Relaxed structures: SrCa3S4

In SrCa3S4, a fraction x of the S atoms was replaced by Te. Every composition used one cell of 8 atoms with 4 of these sites, and the atoms and the lattice relaxed.

SrCa3S4 (Cmmm), relaxed in vdW-DF-cx (VASP):
{"group": "Cmmm", "cell": {"a": 8.115, "b": 11.473, "c": 4.055}, "sites": [["Ca", "2b", 0, 0.5, 0], ["Ca", "4f", 0.25, 0.25, 0.5], ["S", "4h", 0.2405, 0.5, 0.5], ["S", "4i", 0, 0.2547, 0], ["Sr", "2a", 0, 0, 0]]}

SrCa3S4 (Cmmm), relaxed in r2SCAN+D3(BJ)-ATM (our DFT code):
{"group": "Cmmm", "cell": {"a": 8.147, "b": 11.518, "c": 4.071}, "sites": [["Ca", "2b", 0, 0.5, 0], ["Ca", "4f", 0.25, 0.25, 0.5], ["S", "4h", 0.2408, 0.5, 0.5], ["S", "4i", 0, 0.2545, 0], ["Sr", "2a", 0, 0, 0]]}

SrCa3TeS3 (Amm2), relaxed in PBEsol (our DFT code):
{"group": "Amm2", "cell": {"a": 4.173, "b": 11.734, "c": 8.377}, "sites": [["Ca", "2a", 0, 0, 0.5177], ["Ca", "4e", 0.5, 0.2423, 0.7475], ["S", "2b", 0.5, 0, 0.7414], ["S", "4d", 0, 0.246, 0.5009], ["Sr", "2a", 0, 0, 0.9838], ["Te", "2b", 0.5, 0, 0.2604]]}

SrCa3TeS3 (Amm2), relaxed in vdW-DF-cx (VASP):
{"group": "Amm2", "cell": {"a": 4.185, "b": 11.77, "c": 8.4}, "sites": [["Ca", "2a", 0, 0, 0.5177], ["Ca", "4e", 0.5, 0.2423, 0.7476], ["S", "2b", 0.5, 0, 0.741], ["S", "4d", 0, 0.2458, 0.5009], ["Sr", "2a", 0, 0, 0.9838], ["Te", "2b", 0.5, 0, 0.2605]]}

SrCa3TeS3 (Amm2), relaxed in r2SCAN+D3(BJ)-ATM (our DFT code):
{"group": "Amm2", "cell": {"a": 4.204, "b": 11.818, "c": 8.435}, "sites": [["Ca", "2a", 0, 0, 0.5173], ["Ca", "4e", 0.5, 0.2424, 0.7476], ["S", "2b", 0.5, 0, 0.7413], ["S", "4d", 0, 0.246, 0.5011], ["Sr", "2a", 0, 0, 0.9838], ["Te", "2b", 0.5, 0, 0.2602]]}

SrCa3Te2S2 (Cmmm), relaxed in PBEsol (our DFT code):
{"group": "Cmmm", "cell": {"a": 8.555, "b": 12.278, "c": 4.279}, "sites": [["Ca", "2b", 0, 0.5, 0], ["Ca", "4f", 0.25, 0.25, 0.5], ["S", "4h", 0.2425, 0.5, 0.5], ["Sr", "2a", 0, 0, 0], ["Te", "4i", 0, 0.2551, 0]]}

SrCa3Te2S2 (Cmmm), relaxed in vdW-DF-cx (VASP):
{"group": "Cmmm", "cell": {"a": 8.582, "b": 12.31, "c": 4.292}, "sites": [["Ca", "2b", 0, 0.5, 0], ["Ca", "4f", 0.25, 0.25, 0.5], ["S", "4h", 0.2421, 0.5, 0.5], ["Sr", "2a", 0, 0, 0], ["Te", "4i", 0, 0.2552, 0]]}

SrCa3Te2S2 (Cmmm), relaxed in r2SCAN+D3(BJ)-ATM (our DFT code):
{"group": "Cmmm", "cell": {"a": 8.621, "b": 12.365, "c": 4.311}, "sites": [["Ca", "2b", 0, 0.5, 0], ["Ca", "4f", 0.25, 0.25, 0.5], ["S", "4h", 0.2425, 0.5, 0.5], ["Sr", "2a", 0, 0, 0], ["Te", "4i", 0, 0.2551, 0]]}

SrCa3Te3S (Amm2), relaxed in PBEsol (our DFT code):
{"group": "Amm2", "cell": {"a": 4.376, "b": 12.485, "c": 8.791}, "sites": [["Ca", "2a", 0, 0, 0.4818], ["Ca", "4e", 0.5, 0.2417, 0.251], ["S", "2b", 0.5, 0, 0.2574], ["Sr", "2a", 0, 0, 0.0171], ["Te", "2b", 0.5, 0, 0.741], ["Te", "4d", 0, 0.2453, 0.5003]]}

SrCa3Te3S (Amm2), relaxed in vdW-DF-cx (VASP):
{"group": "Amm2", "cell": {"a": 4.39, "b": 12.522, "c": 8.819}, "sites": [["Ca", "2a", 0, 0, 0.4819], ["Ca", "4e", 0.5, 0.2417, 0.251], ["S", "2b", 0.5, 0, 0.2578], ["Sr", "2a", 0, 0, 0.0171], ["Te", "2b", 0.5, 0, 0.7409], ["Te", "4d", 0, 0.2452, 0.5002]]}

SrCa3Te3S (Amm2), relaxed in r2SCAN+D3(BJ)-ATM (our DFT code):
{"group": "Amm2", "cell": {"a": 4.412, "b": 12.585, "c": 8.86}, "sites": [["Ca", "2a", 0, 0, 0.4825], ["Ca", "4e", 0.5, 0.2421, 0.2508], ["S", "2b", 0.5, 0, 0.2575], ["Sr", "2a", 0, 0, 0.0172], ["Te", "2b", 0.5, 0, 0.7413], ["Te", "4d", 0, 0.2453, 0.5]]}

SrCa3Te4 (Cmmm), relaxed in r2SCAN (our DFT code):
{"group": "Cmmm", "cell": {"a": 9.144, "b": 12.929, "c": 4.571}, "sites": [["Ca", "2b", 0, 0.5, 0], ["Ca", "4f", 0.25, 0.25, 0.5], ["Sr", "2a", 0, 0, 0], ["Te", "4h", 0.2414, 0.5, 0.5], ["Te", "4i", 0, 0.2543, 0]]}

SrCa3Te4 (Cmmm), relaxed in PBEsol (our DFT code):
{"group": "Cmmm", "cell": {"a": 9.015, "b": 12.747, "c": 4.508}, "sites": [["Ca", "2b", 0, 0.5, 0], ["Ca", "4f", 0.25, 0.25, 0.5], ["Sr", "2a", 0, 0, 0], ["Te", "4h", 0.2412, 0.5, 0.5], ["Te", "4i", 0, 0.2544, 0]]}

SrCa3Te4 (Cmmm), relaxed in vdW-DF-cx (VASP):
{"group": "Cmmm", "cell": {"a": 9.045, "b": 12.788, "c": 4.522}, "sites": [["Ca", "2b", 0, 0.5, 0], ["Ca", "4f", 0.25, 0.25, 0.5], ["Sr", "2a", 0, 0, 0], ["Te", "4h", 0.2411, 0.5, 0.5], ["Te", "4i", 0, 0.2544, 0]]}

SrCa3Te4 (Cmmm), relaxed in r2SCAN+D3(BJ)-ATM (our DFT code):
{"group": "Cmmm", "cell": {"a": 9.092, "b": 12.854, "c": 4.544}, "sites": [["Ca", "2b", 0, 0.5, 0], ["Ca", "4f", 0.25, 0.25, 0.5], ["Sr", "2a", 0, 0, 0], ["Te", "4h", 0.2414, 0.5, 0.5], ["Te", "4i", 0, 0.2543, 0]]}
